Al5PtPd2 (I4/mmm)

Al5PtPd2 was modelled from Fe5PtNi2 (I4/mmm) by replacing Fe by Al, then replacing Ni by Pd.

Our DFT code relaxed the cell in r2SCAN, with our DFT code's soft PAW datasets, plane waves to 500 eV, Gaussian smearing of 0.1 eV. A copy was also relaxed with the hybrid HSE06 (our DFT code), PBEsol (our DFT code) and the machine-learned potential PET-OMat-S.

Computing times, on virtual CPUs of a shared AMD EPYC server
Method | k-points | One run
r2SCAN (our DFT code) | 10×10×10 | 65 s on 1 CPU
r2SCAN (VASP) | 10×10×10 | not given
PBEsol (our DFT code) | 10×10×10 | 41 s on 1 CPU
r2SCAN (our DFT code, second run) | 10×10×10 | 40 s on 1 CPU
HSE06 (our DFT code) | 8×8×8 | 70 s on 8 CPUs
HISS (our DFT code) | 8×8×8 | 57 s on 6 CPUs
PET-OMat-S | n/a | under 1 s on 1 CPU
One run is the wall time to compute the 8-atom cell from scratch, at fixed geometry with those k-points, plus any analysis of its bands, orbitals and charges, which differs between methods.

HSE06 tends to make a metal's bands too wide and its moments too large, so a GGA is often nearer to measurement. The density of states is a broadened average over interpolated bands, and can be 20% or more from the value at the Fermi level itself.

Tetragonal, I4/mmm (No. 139), with a = 3.946 Å, c = 14.934 Å
Al 2a (0, 0, 0), 8g (0, 1/2, 0.1289)
Pd 4e (0, 0, 0.2378)
Pt 2b (0, 0, 1/2)

Formation energy (eV/atom): r2SCAN gives −0.701, HSE06 gives −0.797, PBEsol gives −0.680, PET-OMat-S gives −0.666
Volume per atom (Å³): r2SCAN gives 14.53, HSE06 gives 14.55, PBEsol gives 14.46, PET-OMat-S gives 14.89
Bulk modulus (GPa): r2SCAN gives 154, HSE06 gives 148, PBEsol gives 151, PET-OMat-S gives 130
Density of states at E_F (states/eV per atom): r2SCAN gives 0.20, HSE06 gives 0.17, PBEsol gives 0.22
Shear modulus (GPa): r2SCAN gives 67, HSE06 gives 54, PBEsol gives 61, PET-OMat-S gives 47
Debye temperature from elasticity (K): r2SCAN gives 400, HSE06 gives 362, PBEsol gives 384, PET-OMat-S gives 338
Highest phonon at Γ (cm⁻¹): HSE06 gives 358, PBEsol gives 355, PET-OMat-S gives 346

It has no band gap in r2SCAN. It has none in HSE06 or HISS either.

At 0 K, PBEsol finds no imaginary vibration at the zone centre.